Relaxed structures: K2SnBr6

Biaxial strain was applied to K2SnBr6 in the (001) plane. Positive strain is tensile. Indices refer to the conventional cell of the ordered crystal (P4/mnc). The atoms and the rest of the lattice relaxed, so that the only stress is the imposed one.

K2SnBr6 (P4/mnc), -2.4% biaxial strain in the (001) plane, relaxed in PBE (VASP):
{"group": "P4/mnc", "cell": {"a": 7.369, "c": 11.464}, "sites": [["Br", "4e", 0, 0, 0.2335], ["Br", "8h", 0.1924, 0.6978, 0], ["K", "4d", 0, 0.5, 0.25], ["Sn", "2a", 0, 0, 0]]}

K2SnBr6 (P4/mnc), -1.2% biaxial strain in the (001) plane, relaxed in PBE (VASP):
{"group": "P4/mnc", "cell": {"a": 7.46, "c": 11.338}, "sites": [["Br", "4e", 0, 0, 0.2353], ["Br", "8h", 0.1909, 0.7011, 0], ["K", "4d", 0, 0.5, 0.25], ["Sn", "2a", 0, 0, 0]]}

K2SnBr6 (P4/mnc), +1.2% biaxial strain in the (001) plane, relaxed in PBE (VASP):
{"group": "P4/mnc", "cell": {"a": 7.641, "c": 11.083}, "sites": [["Br", "4e", 0, 0, 0.2394], ["Br", "8h", 0.1873, 0.7073, 0], ["K", "4d", 0, 0.5, 0.25], ["Sn", "2a", 0, 0, 0]]}

K2SnBr6 (P4/mnc), +2.4% biaxial strain in the (001) plane, relaxed in PBE (VASP):
{"group": "P4/mnc", "cell": {"a": 7.732, "c": 10.955}, "sites": [["Br", "4e", 0, 0, 0.2416], ["Br", "8h", 0.1851, 0.7101, 0], ["K", "4d", 0, 0.5, 0.25], ["Sn", "2a", 0, 0, 0]]}

K2SnBr6 (P4/mnc), +2.4% biaxial strain in the (001) plane, other dimensions held, relaxed in PBE (VASP):
{"group": "P4/mnc", "cell": {"a": 7.732, "c": 11.211}, "sites": [["Br", "4e", 0, 0, 0.237], ["Br", "8h", 0.1812, 0.7077, 0], ["K", "4d", 0, 0.5, 0.25], ["Sn", "2a", 0, 0, 0]]}
